Relaxed structures: Ge15Si

One point defect at a time was put into Ge15Si: Ge vacancy (site 8 of 15); Ge vacancy (site 11 of 15). The perfect cell has 32 atoms. Its lattice was held, and the atoms relaxed.

Ge15Si (P1), relaxed in r2SCAN:
32
Lattice="-1.76 -3.9956 6.6788 1.76 -3.9956 -6.6788 11.7969 1.9978 6.6795" pbc="T T T"
Ge 2.059 -1.998 -3.022
Ge 2.576 -3.996 -1.703
Ge 4.967 -3.996 -1.073
Ge 1.173 -3.996 0.303
Ge 8.609 -1.997 1.08
Ge 5.161 -3.996 1.367
Ge 5.161 0 1.367
Ge 1.671 -5.994 1.63
Ge 1.671 -1.998 1.63
Ge 10.996 -1.997 1.708
Ge 7.525 -3.995 2.013
Ge 7.525 0 2.013
Ge 4.061 -5.994 2.259
Ge 4.061 -1.998 2.259
Ge 11.488 -3.995 3.034
Ge 11.488 0 3.034
Ge 0.299 -1.998 3.657
Si 7.726 -3.995 4.416
Si 7.726 0 4.416
Ge 4.294 -5.993 4.696
Ge 4.294 -1.998 4.696
Ge 0.816 -3.996 4.975
Ge 10.072 -3.995 5.036
Ge 10.072 0 5.036
Ge 6.675 -5.993 5.298
Ge 6.675 -1.998 5.298
Ge 3.207 -3.996 5.606
Ge 10.601 -5.993 6.357
Ge 10.601 -1.998 6.357
Ge -0.587 -3.996 6.981
Ge 6.849 -1.997 7.759
Ge 9.236 -1.997 8.387

Ge15Si (P1), relaxed in PBEsol:
32
Lattice="-1.7596 -3.9989 6.6769 1.7596 -3.9989 -6.6769 11.7803 1.9994 6.674" pbc="T T T"
Ge 2.057 -2 -3.019
Ge 2.575 -3.999 -1.704
Ge 4.965 -3.999 -1.074
Ge 1.171 -3.999 0.303
Ge 8.597 -1.999 1.078
Ge 5.153 -3.999 1.367
Ge 5.153 0 1.367
Ge 1.667 -5.999 1.628
Ge 1.667 -2 1.628
Ge 10.983 -1.999 1.705
Ge 7.517 -3.999 2.011
Ge 7.517 0 2.011
Ge 4.056 -5.999 2.257
Ge 4.056 -2 2.257
Ge 11.471 -3.998 3.029
Ge 11.471 0 3.029
Ge 0.297 -2 3.658
Si 7.714 -3.998 4.413
Si 7.714 0 4.413
Ge 4.288 -5.999 4.694
Ge 4.288 -2 4.694
Ge 0.815 -3.999 4.973
Ge 10.056 -3.998 5.031
Ge 10.056 0 5.031
Ge 6.668 -5.998 5.293
Ge 6.668 -1.999 5.293
Ge 3.206 -3.999 5.603
Ge 10.584 -5.998 6.348
Ge 10.584 -1.999 6.348
Ge -0.589 -3.999 6.98
Ge 6.837 -1.999 7.754
Ge 9.224 -1.999 8.382

Ge15Si (P1), relaxed in r2SCAN+rVV10:
32
Lattice="-1.7539 -3.9821 6.6556 1.7539 -3.9821 -6.6556 11.7575 1.9911 6.6566" pbc="T T T"
Ge 2.052 -1.991 -3.011
Ge 2.567 -3.982 -1.698
Ge 4.95 -3.982 -1.069
Ge 1.17 -3.982 0.302
Ge 8.58 -1.991 1.076
Ge 5.144 -3.982 1.362
Ge 5.144 0 1.362
Ge 1.665 -5.973 1.624
Ge 1.665 -1.991 1.624
Ge 10.959 -1.991 1.703
Ge 7.5 -3.982 2.006
Ge 7.5 0 2.006
Ge 4.048 -5.973 2.251
Ge 4.048 -1.991 2.251
Ge 11.45 -3.982 3.025
Ge 11.45 0 3.025
Ge 0.298 -1.991 3.644
Si 7.7 -3.982 4.401
Si 7.7 0 4.401
Ge 4.28 -5.973 4.68
Ge 4.28 -1.991 4.68
Ge 0.813 -3.982 4.958
Ge 10.039 -3.982 5.019
Ge 10.039 0 5.019
Ge 6.652 -5.973 5.28
Ge 6.652 -1.991 5.28
Ge 3.196 -3.982 5.586
Ge 10.566 -5.973 6.336
Ge 10.566 -1.991 6.336
Ge -0.584 -3.982 6.957
Ge 6.826 -1.991 7.732
Ge 9.205 -1.991 8.358

A neutral Ge vacancy (site 8 of 15) in Ge15Si (P1), 32-atom cell, relaxed in r2SCAN:
31
Lattice="-1.76 -3.9956 6.6788 1.76 -3.9956 -6.6788 11.7969 1.9978 6.6795" pbc="T T T"
Ge 2.617 -4.012 -1.695
Ge 4.996 -3.997 -1.057
Ge 1.255 -4.048 0.355
Ge 8.535 -1.993 1.06
Ge 5.078 -4.068 1.39
Ge 1.707 -2.002 1.651
Ge 10.971 -1.99 1.694
Ge 7.49 -4.021 2.018
Ge 7.481 0.024 2.019
Ge 3.7 -6.004 2.178
Ge 4.091 -2.003 2.266
Ge 11.485 -3.987 3.027
Ge 0.403 -5.994 3.646
Ge 0.302 -1.988 3.65
Si 7.727 -3.999 4.419
Si 7.743 0.006 4.416
Ge 4.238 -5.995 4.616
Ge 4.312 -1.997 4.702
Ge 0.853 -3.972 4.974
Ge 10.087 -3.996 5.04
Ge 10.125 0.01 5.038
Ge 6.644 -5.996 5.263
Ge 6.691 -1.994 5.299
Ge 3.234 -3.996 5.617
Ge 10.658 -5.976 6.383
Ge 10.662 -2.006 6.374
Ge -0.504 -3.958 7.027
Ge 6.851 -2.002 7.76
Ge 3.315 -3.937 8.063
Ge 9.253 -1.999 8.386
Ge 9.799 -3.998 9.702

A neutral Ge vacancy (site 8 of 15) in Ge15Si (P1), 32-atom cell, relaxed in PBEsol:
31
Lattice="-1.7596 -3.9989 6.6769 1.7596 -3.9989 -6.6769 11.7803 1.9994 6.674" pbc="T T T"
Ge 2.528 -3.966 -1.701
Ge 4.926 -4.008 -1.076
Ge 1.299 -4.241 0.477
Ge 8.519 -1.993 1.06
Ge 5.043 -4.06 1.379
Ge 1.631 -1.996 1.572
Ge 10.956 -1.989 1.69
Ge 7.459 -4.03 2.016
Ge 7.452 0.029 2.027
Ge 3.649 -6.004 2.179
Ge 4.014 -2.004 2.254
Ge 11.495 -3.989 3.032
Ge 0.57 -5.999 3.413
Ge 0.341 -1.996 3.66
Si 7.717 -4.003 4.422
Si 7.783 0.001 4.426
Ge 4.214 -6.004 4.63
Ge 4.288 -1.997 4.695
Ge 0.764 -4.029 4.976
Ge 10.071 -4.006 5.041
Ge 10.187 0.007 5.048
Ge 6.632 -6.011 5.252
Ge 6.673 -1.99 5.287
Ge 3.172 -3.992 5.598
Ge 10.694 -5.97 6.4
Ge 10.694 -2.027 6.388
Ge -0.456 -3.741 7.165
Ge 6.844 -2.008 7.754
Ge 3.282 -3.948 8.055
Ge 9.244 -2.005 8.384
Ge 9.855 -4.004 9.687

A neutral Ge vacancy (site 8 of 15) in Ge15Si (P1), 32-atom cell, relaxed in r2SCAN+rVV10:
31
Lattice="-1.7539 -3.9821 6.6556 1.7539 -3.9821 -6.6556 11.7575 1.9911 6.6566" pbc="T T T"
Ge 2.602 -3.994 -1.69
Ge 4.974 -3.986 -1.054
Ge 1.261 -4.06 0.371
Ge 8.495 -1.986 1.054
Ge 5.051 -4.058 1.386
Ge 1.696 -1.994 1.639
Ge 10.928 -1.983 1.687
Ge 7.459 -4.011 2.012
Ge 7.45 0.027 2.014
Ge 3.654 -5.984 2.165
Ge 4.071 -1.997 2.258
Ge 11.447 -3.973 3.016
Ge 0.432 -5.975 3.599
Ge 0.304 -1.982 3.638
Si 7.702 -3.986 4.405
Si 7.729 0.005 4.404
Ge 4.218 -5.976 4.598
Ge 4.298 -1.99 4.686
Ge 0.842 -3.964 4.957
Ge 10.054 -3.983 5.024
Ge 10.112 0.011 5.024
Ge 6.619 -5.978 5.241
Ge 6.671 -1.986 5.281
Ge 3.218 -3.981 5.597
Ge 10.632 -5.951 6.368
Ge 10.636 -2.003 6.356
Ge -0.491 -3.912 7.026
Ge 6.829 -1.996 7.732
Ge 3.295 -3.921 8.036
Ge 9.224 -1.993 8.358
Ge 9.78 -3.986 9.663

A neutral Ge vacancy (site 11 of 15) in Ge15Si (P1), 32-atom cell, relaxed in r2SCAN:
31
Lattice="-1.76 -3.9956 6.6788 1.76 -3.9956 -6.6788 11.7969 1.9978 6.6795" pbc="T T T"
Ge 2.56 -3.995 -1.698
Ge 4.961 -3.994 -1.075
Ge 1.206 -3.999 0.343
Ge 0.804 -0.006 0.258
Ge 8.692 -2 1.065
Ge 5.144 -3.995 1.364
Ge 5.189 -0.003 1.377
Ge 1.62 -6.057 1.599
Ge 1.621 -1.943 1.602
Ge 11.132 -2.008 1.651
Ge 7.54 -3.981 2.002
Ge 7.573 -0.01 2.007
Ge 4.044 -6.014 2.244
Ge 4.043 -1.98 2.246
Ge 11.539 -4.005 3.035
Ge 11.527 -0.004 3.038
Ge 0.328 -5.972 3.673
Ge 0.335 -2.022 3.678
Si 7.767 -3.979 4.41
Si 7.768 -0.005 4.417
Ge 4.271 -5.985 4.69
Ge 4.265 -2.005 4.693
Ge 10.123 -3.97 5.033
Ge 0.708 -3.999 5.063
Ge 10.125 -0.003 5.057
Ge 6.684 -5.984 5.278
Ge 6.673 -1.996 5.292
Ge 3.162 -3.997 5.628
Ge 10.644 -1.996 6.394
Ge 6.855 -1.992 7.754
Ge 9.245 -2.002 8.399

A neutral Ge vacancy (site 11 of 15) in Ge15Si (P1), 32-atom cell, relaxed in PBEsol:
31
Lattice="-1.7596 -3.9989 6.6769 1.7596 -3.9989 -6.6769 11.7803 1.9994 6.674" pbc="T T T"
Ge 2.549 -4.003 -1.698
Ge 4.949 -4.008 -1.074
Ge 0.678 0.01 0.238
Ge 1.142 -3.998 0.325
Ge 8.733 -2.005 1.047
Ge 5.166 -3.994 1.376
Ge 5.22 -0.008 1.384
Ge 11.252 -2.005 1.467
Ge 1.591 -6.056 1.59
Ge 1.584 -1.936 1.585
Ge 7.578 -3.982 2.02
Ge 7.616 -0.013 2.022
Ge 4.025 -6.025 2.228
Ge 4.014 -1.975 2.233
Ge 11.443 -3.961 3.032
Ge 11.436 -0.045 3.038
Ge 0.273 -5.979 3.663
Ge 0.275 -2.021 3.66
Si 7.809 -4.016 4.438
Si 7.796 0.015 4.439
Ge 4.242 -5.988 4.685
Ge 4.289 -2.014 4.69
Ge 0.665 -3.998 5.063
Ge 10.173 -4.2 5.171
Ge 10.156 0.211 5.182
Ge 6.652 -5.992 5.263
Ge 6.715 -2.007 5.289
Ge 3.128 -3.992 5.629
Ge 10.569 -1.997 6.297
Ge 6.891 -1.991 7.756
Ge 9.294 -2.002 8.395

A neutral Ge vacancy (site 11 of 15) in Ge15Si (P1), 32-atom cell, relaxed in r2SCAN+rVV10:
31
Lattice="-1.7539 -3.9821 6.6556 1.7539 -3.9821 -6.6556 11.7575 1.9911 6.6566" pbc="T T T"
Ge 2.55 -3.983 -1.692
Ge 4.943 -3.981 -1.072
Ge 1.193 -3.989 0.34
Ge 0.773 -0.01 0.255
Ge 8.675 -1.993 1.056
Ge 5.129 -3.982 1.363
Ge 5.18 -0.004 1.377
Ge 1.608 -6.04 1.59
Ge 11.125 -2.003 1.606
Ge 1.609 -1.939 1.594
Ge 7.523 -3.965 1.996
Ge 7.56 -0.01 2.003
Ge 4.027 -5.996 2.233
Ge 4.026 -1.972 2.235
Ge 11.491 -3.986 3.023
Ge 11.476 -0.014 3.029
Ge 0.318 -5.955 3.659
Ge 0.325 -2.017 3.665
Si 7.748 -3.968 4.399
Si 7.752 0.003 4.409
Ge 4.248 -5.963 4.674
Ge 4.254 -1.999 4.677
Ge 0.695 -3.987 5.047
Ge 10.099 -3.994 5.038
Ge 10.105 0.045 5.071
Ge 6.652 -5.96 5.256
Ge 6.658 -1.987 5.274
Ge 3.145 -3.981 5.611
Ge 10.602 -1.988 6.359
Ge 6.84 -1.983 7.728
Ge 9.225 -1.998 8.37
